Computed properties of Pd3ZnO4 (Pm-3n)

The starting structure is that of CdPd3O4 (Pm-3n), with Cd replaced by Zn.

Structure relaxed by PBE in a DFT program. Relaxed separately: the machine-learned potential SevenNet-0 and r2SCAN.

Computing times, on virtual CPUs of a shared Intel Xeon (Granite Rapids) server
Method | k-points | One run
PBE | 6×6×6 | 94 s on 1 CPU
r2SCAN | 6×6×6 | 83 s on 2 CPUs
SevenNet-0 | n/a | under 1 s on 1 CPU
One run is the wall time to compute the 16-atom cell from scratch, at fixed geometry with those k-points, plus any analysis of its bands, orbitals and charges, which differs between methods.

A machine-learned potential finds that this structure, once disturbed, distorts and gains at least 66 meV per atom. The density of states is a broadened average over interpolated bands, and can be 20% or more from the value at the Fermi level itself.

Property | PBE | SevenNet-0 | r2SCAN
Formation energy (eV/atom) | −0.535 | n/a | −0.689
Volume per atom (Å³) | 11.87 | 11.95 | 11.50
Bulk modulus (GPa) | 173 | 163 | n/a
Density of states within 0.4 eV of E_F (states/eV per atom) | 0.22 | n/a | 0.17
Shear modulus (GPa) | 35 | 16 | n/a
Highest phonon at Γ (cm⁻¹) | 583 | 480 | n/a

It has no band gap in PBE, and the states at the Fermi level are mainly Pd d.

At 0 K, PBE finds it unstable, with imaginary vibration at the zone centre (down to 272i cm⁻¹).

The crystal is cubic (Pm-3n). Its primitive cell in fractional coordinates:
a, b, c = 5.747, 5.747, 5.747 Å; α, β, γ = 90°, 90°, 90°
O 0.75 0.25 0.25
O 0.25 0.25 0.75
O 0.25 0.75 0.25
O 0.75 0.75 0.75
O 0.25 0.75 0.75
O 0.75 0.75 0.25
O 0.25 0.25 0.25
O 0.75 0.25 0.75
Zn 0.5 0.5 0.5
Zn 0 0 0
Pd 0.75 0 0.5
Pd 0.5 0.75 0
Pd 0 0.5 0.75
Pd 0 0.5 0.25
Pd 0.25 0 0.5
Pd 0.5 0.25 0